Crystal record: Hf2Zr2Pt3Au (P1)

Hf2Zr2Pt3Au was derived from HfZrAu2 (P4mm) by replacing 75% of the Au by Pt in an ordered pattern, then rearranging the Pt and Au atoms into a pattern of space group P1.

Method
r2SCAN: meta-GGA DFT (our DFT code), gave the structure
HSE06: hybrid DFT (our DFT code), at the r2SCAN geometry
PBEsol: plane-wave DFT (our DFT code), relaxed for itself

Computing times, on virtual CPUs of a shared AMD EPYC server
Method | k-points | One run
r2SCAN (our DFT code) | 6×5×6 | 3.1 min on 6 CPUs
r2SCAN (VASP) | 6×5×6 | not given
PBEsol (our DFT code) | 6×5×6 | 2.6 min on 4 CPUs
HSE06 (our DFT code) | 6×5×6 | 3.8 min on 16 CPUs
HSE03 (our DFT code) | 6×5×6 | 3.3 min on 16 CPUs
One run is the wall time to compute the 16-atom cell from scratch, at fixed geometry with those k-points, plus any analysis of its bands, orbitals and charges, which differs between methods.

HSE06 tends to make a metal's bands too wide and its moments too large, so a GGA is often nearer to measurement. The density of states is a broadened average over interpolated bands, and can be 20% or more from the value at the Fermi level itself. The k-mesh alone can make changes of about 3% in the density of states, so its trend here is hardly resolved.

Structure
The crystal is triclinic, P1 (No. 1), with a = 7.064 Å, b = 7.064 Å, c = 7.074 Å, α = 90.0°, β = 60.1°, γ = 90.0°. Its sites are Zr (0.085, 0.745, 0.321), (0.598, 0.260, 0.322), (0.596, 0.741, 0.317), (0.086, 0.255, 0.312); Hf (0.500, 0.512, 0.988), (0.012, 0.994, 0.996), (0.496, 0.988, 0.985), (0.013, 0.506, 0.986); Pt (0.742, 0.001, 0.509), (0.245, 0.493, 0.510), (0.743, 1/2, 0.518), (0.850, 0.757, 0.804), (0.351, 0.250, 0.805), (0.351, 0.749, 0.792); Au (0.242, 0.004, 0.522), (0.849, 0.246, 0.795).

Stability
At 0 K, the machine-learned potential PET-MAD-S 1.6 finds no imaginary vibration at the zone centre.

Properties
Formation energy (eV/atom): r2SCAN gives −0.852, PBEsol gives −0.789
Volume per atom (Å³): r2SCAN gives 19.13, PBEsol gives 18.52
Density of states within 0.4 eV of E_F (states/eV per atom): r2SCAN gives 0.76, HSE06 gives 0.64, PBEsol gives 0.82

It has no band gap in r2SCAN. It has none in HSE06 or HSE03 either.